Relaxed structures: Zr5CN4

One point defect at a time was put into Zr5CN4: N vacancy (site 2 of 2); Zr vacancy (site 3 of 3). The perfect cell has 30 atoms. Its lattice was held, and the atoms relaxed.

A neutral N vacancy (site 2 of 2) in Zr5CN4 (R-3m), 30-atom cell, relaxed in PBEsol (Quantum ESPRESSO):
29
Lattice="-4.8557 -2.8034 0 4.8557 -2.8034 0 1.6186 0.9345 13.2049" pbc="T T T"
N -3.237 -1.869 1.314
N 3.237 -1.869 1.314
Zr 0.001 -3.819 2.638
Zr 3.167 -3.697 2.638
Zr 1.689 -0.894 2.638
N -1.614 -2.801 3.916
N 1.613 -2.799 3.919
N 0.001 -0.007 3.919
Zr -3.238 -1.87 5.284
Zr -0.002 -1.87 5.26
Zr 3.236 -1.869 5.284
C 0.001 -3.73 6.607
C -1.611 -0.938 6.607
C 1.611 -0.939 6.607
Zr -1.618 -2.803 7.924
Zr 1.617 -2.803 7.923
Zr 0 -0.002 7.923
N -3.238 -1.883 9.288
N 0.012 -1.862 9.289
N 3.225 -1.863 9.288
Zr 0.001 -3.737 10.589
Zr -1.617 -0.934 10.589
Zr 1.62 -0.934 10.614
N -1.626 -2.808 11.888
N 1.618 -2.792 11.884
N 0.009 -0.006 11.884
Zr 1.618 -4.6 13.179
Zr -0.061 -1.904 13.179
Zr 3.299 -1.905 13.179

A neutral Zr vacancy (site 3 of 3) in Zr5CN4 (R-3m), 30-atom cell, relaxed in PBEsol (Quantum ESPRESSO):
29
Lattice="-4.8557 -2.8034 0 4.8557 -2.8034 0 1.6186 0.9345 13.2049" pbc="T T T"
Zr -1.62 -2.799 0.011
Zr 1.622 -2.807 0.011
Zr -0.004 -0.002 0.004
N -3.238 -1.869 1.317
N 0 -1.868 1.317
N 3.238 -1.87 1.317
Zr 0.001 -3.736 2.604
Zr -1.62 -0.936 2.615
Zr 1.621 -0.934 2.604
N -1.619 -2.802 3.903
N 1.619 -2.804 3.903
N 0 0 3.924
Zr -3.268 -1.887 5.317
Zr 3.265 -1.887 5.315
Zr -0.001 -1.836 5.315
C 0.001 -3.655 6.565
C -1.689 -0.975 6.568
C 1.691 -0.975 6.565
Zr -1.618 -2.803 7.902
Zr 1.619 -2.804 7.902
N -0.001 -1.958 9.379
N -3.16 -1.824 9.379
N 3.159 -1.825 9.379
Zr 0.001 -3.784 10.535
Zr -1.576 -0.91 10.532
Zr 1.58 -0.911 10.535
N -1.618 -2.803 11.869
N 1.619 -2.803 11.869
N -0.001 -0.001 11.886
